Monoclinic Au2SnS3 from first principles

The starting structure is that of Cu2SnS3 (Cc), with Cu replaced by Au.

We optimised the atoms and lattice with plane-wave PBE in VASP, keeping the symmetry. We then ran the hybrid HSE06@PBE (GPAW) and SCAN (VASP) on the result. For comparison we relaxed it with the machine-learned potential PET-OMat-S.

Computing times, on virtual CPUs of a shared server
Method | k-points | One run
PBE (VASP) | 4×4×4 | not given
SCAN (VASP) | 4×4×4 | not given
HSE06@PBE (GPAW) | 2×2×2 | 1.8 min on 4 CPUs
PET-OMat-S | n/a | under 1 s on 1 CPU
One run is the wall time to compute the 12-atom cell from scratch, at fixed geometry with those k-points, plus any analysis of its bands, orbitals and charges, which differs between methods.

The formation energy's elemental references include the S8 molecule.

The crystal is monoclinic, Cc (No. 9), with a = 7.768 Å, b = 15.686 Å, c = 6.510 Å, β = 91.3°. Its sites are S 4a (0.034, 0.0669, 0.690), 4a (0.330, 0.6669, 0.143), 4a (0.380, 0.1257, 0.143); Sn 4a (0.082, 0.0770, 0.064); Au 4a (0.349, 0.2301, 0.391), 4a (0.378, 0.2331, 0.897). Sn has 4 S at 2.43 to 2.48 Å.

Property | Method and value
Band gap (eV) | PBE gives 1.23, HSE06@PBE gives 2.04, SCAN gives 1.39
Formation energy (eV/atom) | PBE gives −0.204, PET-OMat-S gives −0.226
Volume per atom (Å³) | PBE gives 33.04, PET-OMat-S gives 33.05
Harmonic-mean electron mass (m_e) | PBE gives 0.689

In PBE the gap is nearly direct; the valence edge is mainly Au d and Au s; the conduction edge is mainly S p and Sn s.

At 0 K, PET-OMat-S finds a vibration that is very soft or unstable.